Computed properties of CdHg3S3Te (Pmm2)

This crystal was derived from MgPb3S3Te (Pmm2; itself made from PbS by substitution) by replacing Pb by Sn, then replacing Mg by Cd, then replacing Sn by Hg.

Method
Structure relaxed by PBEsol in the program VASP. Relaxed separately: the machine-learned potential PET-OMat-S.

Computing times, on virtual CPUs of a shared server
Method | k-points | One run
PBEsol (VASP) | 10×7×5 | 2.7 min on 2 CPUs
r2SCAN (VASP) | 10×7×5 | 6.9 min on 4 CPUs
PET-OMat-S | n/a | under 1 s on 1 CPU
One run is the wall time to compute the 8-atom cell from scratch, at fixed geometry with those k-points, plus any analysis of its bands, orbitals and charges, which differs between methods.

A machine-learned potential finds that this structure, once disturbed, distorts and gains at least 116 meV per atom. The density of states is a broadened average over interpolated bands, and can be 20% or more from the value at the Fermi level itself. The formation energy's elemental references include the S8 molecule.

Structure
The crystal is orthorhombic (Pmm2). Its primitive cell in POSCAR format:
CdHg3S3Te
1.0
3.9208 0 0
0 5.6455 0
0 0 7.9919
Cd S Te Hg
1 3 1 3
Direct
0 0 0.0287
0 0.5 0.4835
0 0.5 0.0131
0.5 0 0.2465
0.5 0 0.754
0 0 0.4795
0.5 0.5 0.7469
0.5 0.5 0.2478

Properties
Method | Formation energy (eV/atom) | Volume per atom (Å³) | Density of states at E_F (states/eV per atom)
PBEsol | −0.116 | 22.11 | 0.40
PET-OMat-S | −0.055 | 23.59 | n/a

It has no band gap in PBEsol.

Stability
At 0 K, PET-OMat-S finds it unstable, with imaginary vibration at the zone centre (down to 113i cm⁻¹).